Relaxed structures: Al2CO

In Al2CO, every Al atom was replaced by Ga or In. Each began in the structure of Al2CO, and the atoms and the lattice relaxed within its symmetry.

Ga2CO (P-4m2), relaxed in PBEsol (VASP):
{"group": "P-4m2", "cell": {"a": 3.344, "c": 4.327}, "sites": [["C", "1a", 0, 0, 0], ["Ga", "2g", 0, 0.5, 0.2285], ["O", "1c", 0.5, 0.5, 0.5]]}

In2CO (P-4m2), relaxed in PBEsol (VASP):
{"group": "P-4m2", "cell": {"a": 3.728, "c": 4.644}, "sites": [["C", "1a", 0, 0, 0], ["In", "2g", 0, 0.5, 0.2335], ["O", "1c", 0.5, 0.5, 0.5]]}

Ga2CO (P-4m2), held on the lattice of Al2CO, relaxed in r2SCAN (VASP):
{"group": "P-4m2", "cell": {"a": 3.272, "c": 4.133}, "sites": [["C", "1a", 0, 0, 0], ["Ga", "2g", 0, 0.5, 0.232], ["O", "1c", 0.5, 0.5, 0.5]]}

Ga2CO (P-4m2), held on the lattice of Al2CO, relaxed in PBEsol (VASP):
{"group": "P-4m2", "cell": {"a": 3.293, "c": 4.106}, "sites": [["C", "1a", 0, 0, 0], ["Ga", "2g", 0, 0.5, 0.2314], ["O", "1c", 0.5, 0.5, 0.5]]}
